Relaxed structures: HfSeTe

The amount of Ta in HfSeTe was varied, by putting it in place of one Hf atom (next to 6 Te) in cells of 24 and 12 atoms. In each cell the atoms and the lattice relaxed.

HfSeTe (P-6m2), relaxed in rev-vdW-DF2 (Quantum ESPRESSO):
{"group": "P-6m2", "cell": {"a": 3.746, "c": 13.518}, "sites": [["Hf", "1b", 0, 0, 0.5], ["Hf", "1e", "2/3", "1/3", 0], ["Se", "2g", 0, 0, 0.1222], ["Te", "2i", "2/3", "1/3", 0.3599]]}

Ta substituting for Hf (next to 6 Te) in HfSeTe (P-6m2), 12.5% Ta, relaxed in rev-vdW-DF2 (Quantum ESPRESSO):
{"group": "P-6m2", "cell": {"a": 7.444, "c": 13.5}, "sites": [["Hf", "1c", "1/3", "2/3", 0], ["Hf", "3j", 0.3335, 0.1668, 0], ["Hf", "3k", 0.003, 0.5015, 0.5], ["Se", "2g", 0, 0, 0.1227], ["Se", "6n", 0.5001, 0.0003, 0.1228], ["Ta", "1b", 0, 0, 0.5], ["Te", "2h", "1/3", "2/3", 0.3574], ["Te", "6n", 0.327, 0.1635, 0.3615]]}

Ta substituting for Hf (next to 6 Te) in HfSeTe (P-6m2), 25% Ta, relaxed in rev-vdW-DF2 (Quantum ESPRESSO):
12
Lattice="3.7039 0 0 -1.8519 3.2076 0 0 0 26.8571" pbc="T T T"
Hf 0 0 0.062
Se 0 2.138 1.725
Te 0 0 4.887
Ta 0 2.138 6.714
Te 0 0 8.541
Se 0 2.138 11.704
Hf 0 0 13.366
Se 0 2.138 15.025
Te 0 0 18.233
Hf 0 2.138 20.143
Te 0 0 22.052
Se 0 2.138 25.261
